Relaxed structures: ZnO

Shear strain was applied to ZnO between [0001] and [11-20]. The strain is the decrease of the right angle between them, in hundredths of a radian. Only the atoms relaxed in the strained cells.

ZnO (P63mc), +1.8% shear strain between [0001] and [11-20], relaxed in PBE (VASP):
{"group": "Cc", "cell": {"a": 3.287, "b": 5.693, "c": 5.306, "beta": 91.03}, "sites": [["O", "4a", 0.0016, 0.3334, 0.6203], ["Zn", "4a", 0.4984, 0.1667, 0.4994]]}

ZnO (P63mc), +3.6% shear strain between [0001] and [11-20], relaxed in PBE (VASP):
{"group": "Cc", "cell": {"a": 3.287, "b": 5.693, "c": 5.307, "beta": 92.06}, "sites": [["O", "4a", 0.0032, 0.3335, 0.6204], ["Zn", "4a", 0.4968, 0.1668, 0.4993]]}

ZnO (P63mc), +5.4% shear strain between [0001] and [11-20], relaxed in PBE (VASP):
{"group": "Cc", "cell": {"a": 3.288, "b": 5.693, "c": 5.308, "beta": 93.09}, "sites": [["O", "4a", 0.0048, 0.3337, 0.6204], ["Zn", "4a", 0.4952, 0.1669, 0.4992]]}
